Crystal record: Ca4GeTe3S2 (P1)

This crystal was built from Ca4GeS5 (I4) by replacing 60% of the S by Te in an ordered pattern.

Method
HSE06: hybrid DFT (VASP), gave the structure
r2SCAN: meta-GGA DFT (VASP), relaxed for itself
PET-OMAD-S: machine-learned potential, relaxed for itself

Computing times, on virtual CPUs of a shared Intel Xeon server
Method | k-points | One run
HSE06 (VASP) | 2×2×2 | not given
r2SCAN (VASP) | 5×5×5 | not given
TPSS (VASP) | 5×5×5 | not given
TASK (GPAW) | 5×5×5 | 15 min on 4 CPUs
r2SCANh (VASP) | 3×3×3 | not given
PET-OMAD-S | n/a | under 1 s on 1 CPU
One run is the wall time to compute the 10-atom cell from scratch, at fixed geometry with those k-points, plus any analysis of its bands, orbitals and charges, which differs between methods. Semilocal runs correct the energies, forces and stresses of HSE06 (VASP) for a coarse k-mesh, and a single run's time leaves them out.

Spin-orbit coupling is left out of the properties listed below, though the crystal holds Te. The formation energy's elemental references include the S8 molecule. Optical values are for the mean permittivity over polarisations, from direct transitions, broadened by 0.1 eV or more, and lack excitons, local fields and phonons. They have a k-mesh of their own (8×8×8), which can leave them a few per cent off. For HSE06 they come from its own bands, often on a coarser mesh. The onset of absorption is not the band gap. In tests on known crystals, it was typically 23% too low in PBEsol and 8% too low in r2SCAN, but 9% too high with the hybrid HSE06. The HSE06 k-mesh is coarse, which can put its gap about 0.1 eV off.

Structure
The crystal is triclinic, P1 (No. 1), with a = 6.204 Å, b = 7.379 Å, c = 7.458 Å, α = 80.3°, β = 66.0°, γ = 66.0°. Its sites are S (0.056, 0.002, 0.000), (0.192, 0.397, 0.200); Te (0.406, 0.794, 0.393), (0.790, 0.620, 0.806), (0.599, 0.196, 0.609); Ca (0.924, 0.786, 0.369), (0.284, 0.608, 0.834), (0.105, 0.208, 0.588), (0.722, 0.375, 0.189); Ge (0.431, 0.015, 0.011).

Stability
At 0 K, PET-OMAD-S finds no imaginary vibration in a supercell of 80 atoms. Its HSE06 energy of mixing from Ca4GeS5 and Ca4GeTe5 in the I4 structure is +52 meV/atom.

Properties
Method | Band gap (eV) | Formation energy (eV/atom) | Volume per atom (Å³) | Onset of strong absorption (10 per μm), in eV
HSE06 | 2.44 | −1.561 | 28.51 | 3.26
r2SCAN | 2.05 | −1.647 | 28.58 | 2.85
PET-OMAD-S | n/a | −1.469 | 27.28 | n/a

In HSE06 the gap is indirect; the conduction edge is mainly Ca d. LDA in the program Quantum ESPRESSO disagrees on the band gap, giving 1.38 eV.